Computed properties of WCo4Al5 (P4/mmm)

WCo4Al5 was derived from RuCo4Al5 (P4/mmm) by replacing Ru by W.

Method
Our DFT code relaxed the cell in r2SCAN, with our DFT code's soft PAW datasets, plane waves to 500 eV, Gaussian smearing of 0.1 eV. A copy was also relaxed with the hybrid HSE06 (our DFT code), PBEsol (our DFT code) and the machine-learned potential PET-OMat-S.

Computing times, on virtual CPUs of a shared AMD EPYC server
Method | k-points | One run
r2SCAN (our DFT code) | 11×11×2 | 68 s on 1 CPU
PBEsol (our DFT code) | 11×11×2 | 41 s on 1 CPU
r2SCAN+SOC (VASP) | 11×11×2 | not given
r2SCAN+rVV10 (our DFT code) | 11×11×2 | 2.1 min on 2 CPUs
HISS (our DFT code) | 10×10×2 | 52 s on 6 CPUs
HSE06 (our DFT code) | 10×10×2 | 72 s on 6 CPUs
RPA@PBEsol (VASP) | n/a | not given
PET-OMat-S | n/a | under 1 s on 1 CPU
PBEsol+DMFT (w2dynamics) | 12×12×2 | not given
One run is the wall time to compute the 10-atom cell from scratch, at fixed geometry with those k-points, plus any analysis of its bands, orbitals and charges, which differs between methods. The RPA's time for a cell covers about twenty starts of its program, on the primitive cell and several k-meshes, which count as one run. DMFT's k-points and times are for primitive cells, which can have fewer atoms, and one run covers its bands and all the iterations of its loop.

r2SCAN tends to overstate a metal's moments. HSE06 tends to make a metal's bands too wide and its moments too large, so a GGA is often nearer to measurement. The density of states is a broadened average over interpolated bands, and can be 20% or more from the value at the Fermi level itself. The spins were started parallel, and another order may lie lower.

Structure
The crystal is tetragonal (P4/mmm). Its primitive cell in POSCAR format:
WCo4Al5
1.0
2.8033 0 0
0 2.8033 0
0 0 15.383
Al Co W
5 4 1
Direct
0.5 0.5 0.5
0.5 0.5 0.1293
0.5 0.5 0.8707
0.5 0.5 0.3133
0.5 0.5 0.6867
0 0 0.22
0 0 0.78
0 0 0.4074
0 0 0.5926
0 0 0

Properties
Property | Method and value
Formation energy (eV/atom) | r2SCAN gives −0.416, PBEsol gives −0.464, PET-OMat-S gives −0.459
Spin moment per atom (μB) | r2SCAN gives 0.10, HSE06 gives 0.19, PBEsol gives 0.04
Volume per atom (Å³) | r2SCAN gives 12.09, PBEsol gives 12.01, PET-OMat-S gives 12.35
Bulk modulus (GPa) | r2SCAN gives 192, PBEsol gives 192, PET-OMat-S gives 182
Density of states at E_F (states/eV per atom) | r2SCAN gives 0.33, HSE06 gives 0.17, PBEsol gives 0.56
Shear modulus (GPa) | r2SCAN gives 113, PBEsol gives 74, PET-OMat-S gives 94

It has no band gap in r2SCAN. It has none in HISS or HSE06 either. Dynamical mean-field theory (PBEsol+DMFT in w2dynamics; U = 7.3 eV and J = 0.88 eV on Co d) describes the paramagnet at 600 K. Such results depend on U and J. The paramagnet is a Fermi liquid. It has a mass enhancement of 1.4 and no large unscreened d moment.

Stability
At 0 K, PBEsol finds no imaginary vibration at the zone centre. The RPA's numerical error is about 5 meV per atom in a crystal with a clear gap and 15 in one without, or at times three times that, so it doesn't resolve smaller differences. Its formation energies count from magnetic elements whose own energies can be 0.1 to 0.2 eV per atom off. In RPA@PBEsol (VASP), at the r2SCAN geometry and so with some strain energy, this crystal's formation energy from the elements is −0.355 eV/atom.